Monoclinic MgCdSi2Sb2As2 from first principles

MgCdSi2Sb2As2 was modelled from MgCdSi2As4 (I-4) by replacing 50% of the As by Sb in an ordered pattern.

We optimised the atoms and lattice with plane-wave HSE06 in our DFT code, keeping the symmetry. We then ran AM05+SOC (VASP) on the result. For comparison we relaxed it with r2SCAN (our DFT code).

Computing times, on virtual CPUs of a shared AMD EPYC server
Method | k-points | One run
HSE06 (our DFT code) | 3×3×3 | 2.8 min on 1 CPU
r2SCAN (our DFT code) | 6×6×6 | 2.3 min on 1 CPU
AM05+SOC (VASP) | 6×6×6 | not given
r2SCAN+rVV10 (VASP) | 6×6×6 | not given
mBEEF (VASP) | 6×6×6 | not given
Hartree-Fock (our DFT code) | 3×3×3 | 3.3 min on 1 CPU
One run is the wall time to compute the 8-atom cell from scratch, at fixed geometry with those k-points, plus any analysis of its bands, orbitals and charges, which differs between methods. Semilocal runs correct the energies, forces and stresses of HSE06 (our DFT code) and Hartree-Fock (our DFT code) for a coarse k-mesh, and a single run's time leaves them out.

The HSE06 k-mesh is coarse, which can put its gap about 0.05 eV off.

The crystal is monoclinic (C2). Its primitive cell in extended XYZ format, in Å:
8
Lattice="-0.0543 5.6916 -4.3247 0.0543 5.6916 4.3247 4.3493 -5.6916 0.0542" pbc="T T T"
Mg 0 11.184 0
Si 0 5.608 0
Si 2.148 2.956 -2.135
Sb 0.159 7.107 2.071
Sb 4.19 1.415 -2.017
As 2.362 -1.393 0.224
As 1.988 4.298 -0.17
Cd 2.202 2.976 2.189

Mg has 2 As at 2.66 and 2 Sb at 2.77 Å; Cd has 2 As at 2.71 and 2 Sb at 2.79 Å; Si has 2 As at 2.39 and 2 Sb at 2.56 Å.

Property | HSE06 | r2SCAN | AM05+SOC
Band gap (eV) | 1.17 | 0.89 | 0.42
Formation energy (eV/atom) | −0.159 | −0.160 | n/a
Volume per atom (Å³) | 26.76 | 26.80 | n/a
Harmonic-mean electron mass (m_e) | n/a | 0.124 | n/a
Harmonic-mean hole mass (m_e) | n/a | 0.20 | n/a

In HSE06 the gap is direct. Hartree-Fock typically makes a semiconductor's gap 5.9 eV too wide. Hartree-Fock in our DFT code disagrees on the band gap, giving 6.28 eV.

At 0 K, HSE06 finds no imaginary vibration at the zone centre. Its HSE06 energy of mixing from MgCdSi2As4 and MgCdSi2Sb4 in the I-4 structure is +25 meV/atom.